Orthorhombic Mg2CuZnO4 from first principles

This crystal was modelled from Mg3ZnO4 (Pmmm; itself made from MgO by substitution) by replacing 33.3% of the Mg by Cu in an ordered pattern.

PBEsol: plane-wave DFT (our DFT code), gave the structure
PBE+U: plane-wave DFT (VASP; U = 5.2 eV on Cu d, U = 5 eV on Zn d), at the PBEsol geometry
MACE-MPA-0: machine-learned potential, relaxed for itself

Computing times, on virtual CPUs of a shared Intel Xeon (Granite Rapids) server
Method | k-points | One run
PBEsol (our DFT code) | 12×8×6 | 93 s on 1 CPU
PBE+U (VASP) | 12×8×6 | not given
LAK (VASP) | 12×8×6 | not given
MACE-MPA-0 | n/a | under 1 s on 1 CPU
One run is the wall time to compute the 8-atom cell from scratch, at fixed geometry with those k-points, plus any analysis of its bands, orbitals and charges, which differs between methods.

A machine-learned potential finds that this structure, once disturbed, distorts and gains at least 6 meV per atom. The density of states is a broadened average over interpolated bands, and can be 20% or more from the value at the Fermi level itself.

data_Mg2CuZnO4
_symmetry_space_group_name_H-M 'Pmmm'
_symmetry_Int_Tables_number 47
_cell_length_a 3.001
_cell_length_b 4.175
_cell_length_c 5.997
_cell_angle_alpha 90
_cell_angle_beta 90
_cell_angle_gamma 90
loop_
_atom_site_label
_atom_site_fract_x
_atom_site_fract_y
_atom_site_fract_z
O1 0 0.5 0
O2 0.5 0 0.2521
O3 0 0.5 0.5
Cu1 0 0 0
Mg1 0.5 0.5 0.2484
Zn1 0 0 0.5

Formation energy (eV/atom): PBEsol gives −1.831, MACE-MPA-0 gives −1.909
Volume per atom (Å³): PBEsol gives 9.39, MACE-MPA-0 gives 9.79
Density of states within 0.4 eV of E_F (states/eV per atom): PBEsol gives 0.32, PBE+U gives 0.27

It has no band gap in PBEsol, and the states at the Fermi level are mainly Cu d and O p.

At 0 K, PBEsol finds it unstable against strain.